Relaxed structures: NiV2O6

A uniaxial stress strained NiV2O6 along [001]. Positive strain is tensile. The atoms and the rest of the lattice relaxed, so that the only stress is the imposed one.

NiV2O6 (P-1), spin-polarized, relaxed in PBEsol:
{"group": "P-1", "cell": {"a": 4.743, "b": 7.057, "c": 8.686, "alpha": 102.07, "beta": 90.05, "gamma": 95.1}, "sites": [["Ni", "1b", 0, 0, 0.5], ["Ni", "2i", 0.0014, 0.0099, 0.166], ["O", "2i", 0.1075, 0.8271, 0.3014], ["O", "2i", 0.1641, 0.8501, 0.9814], ["O", "2i", 0.1693, 0.8542, 0.6413], ["O", "2i", 0.2212, 0.5329, 0.7554], ["O", "2i", 0.2899, 0.5215, 0.0849], ["O", "2i", 0.2899, 0.5248, 0.4223], ["O", "2i", 0.3382, 0.1618, 0.4929], ["O", "2i", 0.3412, 0.164, 0.8893], ["O", "2i", 0.3559, 0.2004, 0.1985], ["V", "2i", 0.1116, 0.5817, 0.2632], ["V", "2i", 0.4534, 0.7154, 0.9666], ["V", "2i", 0.4537, 0.7168, 0.6088]]}

NiV2O6 (P-1), -2% uniaxial strain along [001], spin-polarized, relaxed in PBEsol:
{"group": "P-1", "cell": {"a": 4.768, "b": 7.091, "c": 8.513, "alpha": 101.75, "beta": 90.05, "gamma": 95.49}, "sites": [["Ni", "1b", 0, 0, 0.5], ["Ni", "2i", 0.0008, 0.0095, 0.1666], ["O", "2i", 0.1079, 0.8255, 0.3015], ["O", "2i", 0.1642, 0.8498, 0.9816], ["O", "2i", 0.1684, 0.8524, 0.6401], ["O", "2i", 0.2256, 0.5338, 0.7557], ["O", "2i", 0.2871, 0.522, 0.4226], ["O", "2i", 0.2871, 0.5191, 0.0837], ["O", "2i", 0.3403, 0.1618, 0.4972], ["O", "2i", 0.3429, 0.1639, 0.8854], ["O", "2i", 0.3557, 0.1981, 0.1983], ["V", "2i", 0.1069, 0.581, 0.263], ["V", "2i", 0.4514, 0.7164, 0.9679], ["V", "2i", 0.4519, 0.7173, 0.6073]]}

NiV2O6 (P-1), -1% uniaxial strain along [001], spin-polarized, relaxed in PBEsol:
{"group": "P-1", "cell": {"a": 4.755, "b": 7.074, "c": 8.6, "alpha": 101.9, "beta": 90.04, "gamma": 95.31}, "sites": [["Ni", "1b", 0, 0, 0.5], ["Ni", "2i", 0.0013, 0.0097, 0.1663], ["O", "2i", 0.1076, 0.8264, 0.3015], ["O", "2i", 0.164, 0.8499, 0.9815], ["O", "2i", 0.1687, 0.8533, 0.6407], ["O", "2i", 0.2235, 0.5334, 0.7555], ["O", "2i", 0.2884, 0.5234, 0.4224], ["O", "2i", 0.2885, 0.5203, 0.0843], ["O", "2i", 0.3394, 0.1617, 0.4951], ["O", "2i", 0.3421, 0.1639, 0.8875], ["O", "2i", 0.3558, 0.1992, 0.1984], ["V", "2i", 0.1092, 0.5814, 0.2631], ["V", "2i", 0.4523, 0.7159, 0.9672], ["V", "2i", 0.4527, 0.7171, 0.608]]}

NiV2O6 (P-1), +1% uniaxial strain along [001], spin-polarized, relaxed in PBEsol:
{"group": "P-1", "cell": {"a": 4.73, "b": 7.041, "c": 8.774, "alpha": 102.22, "beta": 90.04, "gamma": 94.93}, "sites": [["Ni", "1b", 0, 0, 0.5], ["Ni", "2i", 0.0022, 0.0103, 0.1657], ["O", "2i", 0.1072, 0.8278, 0.3013], ["O", "2i", 0.1638, 0.8501, 0.9812], ["O", "2i", 0.1695, 0.855, 0.6419], ["O", "2i", 0.219, 0.5326, 0.7552], ["O", "2i", 0.2912, 0.5262, 0.4222], ["O", "2i", 0.2914, 0.5227, 0.0856], ["O", "2i", 0.3374, 0.1617, 0.4908], ["O", "2i", 0.3403, 0.1638, 0.8913], ["O", "2i", 0.3558, 0.2016, 0.1987], ["V", "2i", 0.114, 0.5819, 0.2633], ["V", "2i", 0.4545, 0.7149, 0.966], ["V", "2i", 0.4546, 0.7165, 0.6095]]}

NiV2O6 (P-1), +2% uniaxial strain along [001], spin-polarized, relaxed in PBEsol:
{"group": "P-1", "cell": {"a": 4.718, "b": 7.025, "c": 8.861, "alpha": 102.39, "beta": 90.05, "gamma": 94.71}, "sites": [["Ni", "1b", 0, 0, 0.5], ["Ni", "2i", 0.0027, 0.0107, 0.1655], ["O", "2i", 0.1071, 0.8285, 0.3013], ["O", "2i", 0.1639, 0.8503, 0.9811], ["O", "2i", 0.17, 0.8558, 0.6424], ["O", "2i", 0.2164, 0.5321, 0.755], ["O", "2i", 0.2929, 0.5276, 0.4221], ["O", "2i", 0.293, 0.524, 0.0863], ["O", "2i", 0.3362, 0.1616, 0.4888], ["O", "2i", 0.3393, 0.1637, 0.893], ["O", "2i", 0.3557, 0.203, 0.1989], ["V", "2i", 0.1165, 0.5821, 0.2634], ["V", "2i", 0.4557, 0.7145, 0.9655], ["V", "2i", 0.4558, 0.7163, 0.6101]]}

NiV2O6 (P-1), +2% uniaxial strain along [001], other dimensions held, spin-polarized, relaxed in PBEsol:
{"group": "P-1", "cell": {"a": 4.743, "b": 7.064, "c": 8.861, "alpha": 102.31, "beta": 90.06, "gamma": 95.08}, "sites": [["Ni", "1b", 0, 0, 0.5], ["Ni", "2i", 0.0022, 0.0106, 0.1654], ["O", "2i", 0.1055, 0.8278, 0.3013], ["O", "2i", 0.1652, 0.8505, 0.9815], ["O", "2i", 0.1714, 0.8563, 0.6423], ["O", "2i", 0.2139, 0.5334, 0.7552], ["O", "2i", 0.2942, 0.5283, 0.4215], ["O", "2i", 0.2944, 0.5245, 0.0871], ["O", "2i", 0.3356, 0.1616, 0.4875], ["O", "2i", 0.3388, 0.1641, 0.8941], ["O", "2i", 0.3574, 0.2033, 0.1989], ["V", "2i", 0.1173, 0.5829, 0.2635], ["V", "2i", 0.4538, 0.7147, 0.9655], ["V", "2i", 0.4538, 0.7168, 0.6103]]}
